Relaxed structures: V5S4

In V5S4, one V atom in 15 (7-fold site) was replaced by Li, Na or Pd. All runs used one cell of 27 atoms, in which the atoms and the lattice relaxed.

Li substituting for V (7-fold site) in V5S4 (I4/m), 1 in 15, relaxed in r2SCAN:
27
Lattice="-4.4777 4.4484 4.809 -4.4859 -4.4566 4.809 4.4859 4.4566 4.809" pbc="T T T"
V 0.003 0.015 0.016
S -2.449 -0.552 3.206
S -0.57 2.422 3.206
V -1.779 1.069 4.799
S -3.889 2.081 4.846
S 2.11 3.885 4.842
V 1.028 1.722 4.881
V -3.458 -2.735 6.34
S -2.376 -0.571 6.379
V 0.003 0.015 6.396
S -0.584 2.441 6.42
V -2.696 3.366 6.391
V 2.707 5.526 6.422
V -5.541 2.682 6.483
V -7.189 -1.098 8.015
V -1.765 1.06 8.015
V 1.071 1.774 8.015
S -3.872 1.998 8.015
V -4.467 4.447 8.015
S -2.122 5.043 8.015
Li -1.088 7.067 8.015
V -5.541 2.682 9.547
S -6.532 0.573 9.613
S -0.584 2.441 9.61
V -2.696 3.366 9.639
S -3.889 2.081 11.184
S -2.046 5.03 11.226

Li substituting for V (7-fold site) in V5S4 (I4/m), 1 in 15, relaxed in PBEsol:
27
Lattice="-4.4356 4.4162 4.7261 -4.4407 -4.4212 4.7261 4.4407 4.4212 4.7261" pbc="T T T"
S -2.433 -0.529 3.151
S -0.539 2.405 3.151
V -4.44 -4.414 4.729
V -1.774 1.074 4.718
V 1.045 1.727 4.793
S -3.873 2.058 4.766
S 2.072 3.872 4.758
V -3.396 -2.694 6.235
S -2.369 -0.549 6.27
V 0 0.008 6.298
S -0.557 2.428 6.308
V -2.66 3.327 6.283
V 2.667 5.496 6.31
V -5.507 2.652 6.362
V -7.107 -1.092 7.877
V -1.76 1.066 7.877
V 1.073 1.774 7.877
S -3.858 1.978 7.877
V -4.424 4.417 7.877
S -2.087 4.979 7.877
Li -1.108 7.019 7.877
S -6.457 0.551 9.445
S -0.557 2.428 9.446
V -5.507 2.652 9.392
V -2.66 3.327 9.471
S -3.873 2.058 10.988
S -2.016 4.972 11.035

Na substituting for V (7-fold site) in V5S4 (I4/m), 1 in 15, relaxed in r2SCAN:
27
Lattice="-4.507 4.4466 4.8449 -4.5596 -4.4993 4.8449 4.5596 4.4993 4.8449" pbc="T T T"
V 0.009 0.031 0.037
S -2.473 -0.571 3.23
V -0.025 -0.017 3.23
S -0.561 2.434 3.23
V -1.775 1.068 4.814
V 1.019 1.731 4.928
S -3.862 2.096 4.919
S 2.148 3.951 4.918
V -3.541 -2.768 6.377
S -2.412 -0.548 6.387
V 0.009 0.031 6.423
V -2.703 3.36 6.442
S -0.585 2.446 6.471
V -5.579 2.669 6.53
V 2.784 5.567 6.491
V -7.253 -1.126 8.075
V -1.772 1.071 8.075
V 1.085 1.79 8.075
S -3.902 1.986 8.075
S -2.238 4.964 8.075
Na -1.064 7.019 8.075
V -5.579 2.669 9.62
S -6.612 0.552 9.688
S -0.585 2.446 9.678
V -2.703 3.36 9.708
S -3.862 2.096 11.231
S -2.053 5.052 11.306

Na substituting for V (7-fold site) in V5S4 (I4/m), 1 in 15, relaxed in PBEsol:
27
Lattice="-4.4664 4.4077 4.7628 -4.5209 -4.4624 4.7628 4.5209 4.4624 4.7628" pbc="T T T"
S -2.455 -0.545 3.175
V -0.023 -0.014 3.175
S -0.53 2.412 3.175
V -1.771 1.072 4.738
V -4.514 -4.437 4.782
V 1.039 1.74 4.846
S -3.848 2.064 4.846
S 2.114 3.933 4.835
V -3.482 -2.722 6.267
S -2.407 -0.529 6.278
V 0.007 0.025 6.331
V -2.668 3.318 6.328
S -0.557 2.434 6.361
V -5.549 2.629 6.411
V 2.749 5.534 6.375
V -7.185 -1.126 7.938
V -1.766 1.069 7.938
V 1.09 1.795 7.938
S -3.888 1.965 7.938
S -2.213 4.901 7.938
Na -1.071 6.956 7.938
S -6.544 0.524 9.52
S -0.557 2.434 9.515
V -5.549 2.629 9.465
V -2.668 3.318 9.548
S -3.848 2.064 11.03
S -2.023 4.987 11.118

Pd substituting for V (7-fold site) in V5S4 (I4/m), 1 in 15, relaxed in r2SCAN:
27
Lattice="-4.4646 4.4775 4.8336 -4.4631 -4.476 4.8336 4.4631 4.476 4.8336" pbc="T T T"
V 0.007 0.013 0.04
S -2.459 -0.553 3.222
V -0.013 -0.002 3.222
S -0.567 2.447 3.222
V -1.788 1.08 4.796
V 1.043 1.77 4.883
S -3.854 2.109 4.919
S 2.032 3.959 4.925
V -3.42 -2.706 6.395
S -2.431 -0.517 6.353
V 0.007 0.013 6.405
S -0.564 2.421 6.449
V -2.653 3.394 6.447
V -5.507 2.709 6.54
V 2.675 5.556 6.482
V -7.164 -1.086 8.056
V -1.759 1.023 8.056
V 1.074 1.776 8.056
S -3.848 2.007 8.056
S -2.142 4.976 8.056
Pd -1.127 7.056 8.056
V -5.507 2.709 9.572
S -6.501 0.588 9.666
S -0.564 2.421 9.663
V -2.653 3.394 9.665
S -3.854 2.109 11.194
S -2.038 5.064 11.28

Pd substituting for V (7-fold site) in V5S4 (I4/m), 1 in 15, relaxed in PBEsol:
27
Lattice="-4.4256 4.441 4.7522 -4.4257 -4.4412 4.7522 4.4257 4.4412 4.7522" pbc="T T T"
V 0.003 0.008 0.023
S -2.444 -0.531 3.168
V -0.012 0.002 3.168
S -0.535 2.431 3.168
V -1.785 1.087 4.719
V 1.057 1.774 4.798
S -3.841 2.077 4.843
S 2.008 3.942 4.838
V -3.368 -2.667 6.29
S -2.418 -0.499 6.251
V 0.003 0.008 6.313
S -0.541 2.413 6.338
V -2.621 3.356 6.332
V -5.477 2.673 6.421
V 2.641 5.528 6.369
V -7.092 -1.087 7.92
V -1.754 1.032 7.92
V 1.074 1.78 7.92
S -3.836 1.986 7.92
S -2.117 4.916 7.92
Pd -1.12 6.975 7.92
V -5.477 2.673 9.42
S -6.439 0.564 9.498
S -0.541 2.413 9.502
V -2.621 3.356 9.509
S -3.841 2.077 10.997
S -2.014 5.006 11.094
